Relaxed structures: Sc2InAlO6

Hydrostatic pressure was applied to Sc2InAlO6. The atoms and the lattice relaxed at each pressure.

Sc2InAlO6 (R3), relaxed in AM05 (VASP):
{"group": "R3", "cell": {"a": 5.239, "c": 14.003}, "sites": [["Al", "3a", 0, 0, 0.151], ["In", "3a", 0, 0, 0.641], ["O", "9b", 0.002, 0.6389, 0.4196], ["O", "9b", 0.0527, 0.3814, 0.9116], ["Sc", "3a", 0, 0, 0.3607], ["Sc", "3a", 0, 0, 0.8538]]}

Sc2InAlO6 (R3), relaxed in WC (SIESTA):
{"group": "R3", "cell": {"a": 5.255, "c": 13.984}, "sites": [["Al", "3a", 0, 0, 0.8497], ["In", "3a", 0, 0, 0.3609], ["O", "9b", 0.0083, 0.286, 0.7547], ["O", "9b", 0.029, 0.6923, 0.9135], ["Sc", "3a", 0, 0, 0.1462], ["Sc", "3a", 0, 0, 0.6386]]}

Sc2InAlO6 (R3), at 2 GPa, relaxed in r2SCAN (our DFT code):
{"group": "R3", "cell": {"a": 5.222, "c": 13.937}, "sites": [["Al", "3a", 0, 0, 0.1508], ["In", "3a", 0, 0, 0.6413], ["O", "9b", 0.0011, 0.6372, 0.4194], ["O", "9b", 0.0516, 0.382, 0.9116], ["Sc", "3a", 0, 0, 0.3608], ["Sc", "3a", 0, 0, 0.8542]]}

Sc2InAlO6 (R3), at 2 GPa, relaxed in PBEsol (our DFT code):
{"group": "R3", "cell": {"a": 5.215, "c": 13.904}, "sites": [["Al", "3a", 0, 0, 0.1507], ["In", "3a", 0, 0, 0.6406], ["O", "9b", 0.0022, 0.6391, 0.4195], ["O", "9b", 0.0532, 0.3811, 0.9118], ["Sc", "3a", 0, 0, 0.3609], ["Sc", "3a", 0, 0, 0.8539]]}

Sc2InAlO6 (R3), at 2 GPa, relaxed in WC (SIESTA):
{"group": "R3", "cell": {"a": 5.241, "c": 13.916}, "sites": [["Al", "3a", 0, 0, 0.8498], ["In", "3a", 0, 0, 0.3608], ["O", "9b", 0.0082, 0.2857, 0.7547], ["O", "9b", 0.0294, 0.6928, 0.9137], ["Sc", "3a", 0, 0, 0.1459], ["Sc", "3a", 0, 0, 0.6384]]}

Sc2InAlO6 (R3), at 4 GPa, relaxed in r2SCAN (our DFT code):
{"group": "R3", "cell": {"a": 5.208, "c": 13.875}, "sites": [["Al", "3a", 0, 0, 0.8492], ["In", "3a", 0, 0, 0.3587], ["O", "9b", 0.0029, 0.2845, 0.7551], ["O", "9b", 0.0309, 0.6966, 0.9141], ["Sc", "3a", 0, 0, 0.1455], ["Sc", "3a", 0, 0, 0.639]]}

Sc2InAlO6 (R3), at 4 GPa, relaxed in PBEsol (our DFT code):
{"group": "R3", "cell": {"a": 5.201, "c": 13.838}, "sites": [["Al", "3a", 0, 0, 0.1506], ["In", "3a", 0, 0, 0.6406], ["O", "9b", 0.0021, 0.6386, 0.4194], ["O", "9b", 0.0533, 0.3814, 0.9118], ["Sc", "3a", 0, 0, 0.3612], ["Sc", "3a", 0, 0, 0.8542]]}

Sc2InAlO6 (R3), at 4 GPa, relaxed in WC (SIESTA):
{"group": "R3", "cell": {"a": 5.226, "c": 13.848}, "sites": [["Al", "3a", 0, 0, 0.1501], ["In", "3a", 0, 0, 0.6391], ["O", "9b", 0.0031, 0.64, 0.4195], ["O", "9b", 0.0559, 0.3812, 0.912], ["Sc", "3a", 0, 0, 0.3619], ["Sc", "3a", 0, 0, 0.8544]]}

Sc2InAlO6 (R3), at 6 GPa, relaxed in r2SCAN (our DFT code):
{"group": "R3", "cell": {"a": 5.195, "c": 13.814}, "sites": [["Al", "3a", 0, 0, 0.1508], ["In", "3a", 0, 0, 0.6413], ["O", "9b", 0.0009, 0.6363, 0.4191], ["O", "9b", 0.0518, 0.3824, 0.9115], ["Sc", "3a", 0, 0, 0.3613], ["Sc", "3a", 0, 0, 0.8547]]}

Sc2InAlO6 (R3), at 6 GPa, relaxed in PBEsol (our DFT code):
{"group": "R3", "cell": {"a": 5.188, "c": 13.773}, "sites": [["Al", "3a", 0, 0, 0.8494], ["In", "3a", 0, 0, 0.3595], ["O", "9b", 0.0051, 0.2851, 0.7549], ["O", "9b", 0.0305, 0.6952, 0.9141], ["Sc", "3a", 0, 0, 0.1456], ["Sc", "3a", 0, 0, 0.6385]]}

Sc2InAlO6 (R3), at 6 GPa, relaxed in AM05 (VASP):
{"group": "R3", "cell": {"a": 5.196, "c": 13.802}, "sites": [["Al", "3a", 0, 0, 0.1507], ["In", "3a", 0, 0, 0.6409], ["O", "9b", 0.0016, 0.6375, 0.4192], ["O", "9b", 0.0529, 0.3821, 0.9116], ["Sc", "3a", 0, 0, 0.3616], ["Sc", "3a", 0, 0, 0.8546]]}

Sc2InAlO6 (R3), at 6 GPa, relaxed in WC (SIESTA):
{"group": "R3", "cell": {"a": 5.213, "c": 13.783}, "sites": [["Al", "3a", 0, 0, 0.85], ["In", "3a", 0, 0, 0.361], ["O", "9b", 0.0079, 0.2852, 0.7547], ["O", "9b", 0.0301, 0.6938, 0.9139], ["Sc", "3a", 0, 0, 0.1454], ["Sc", "3a", 0, 0, 0.6378]]}
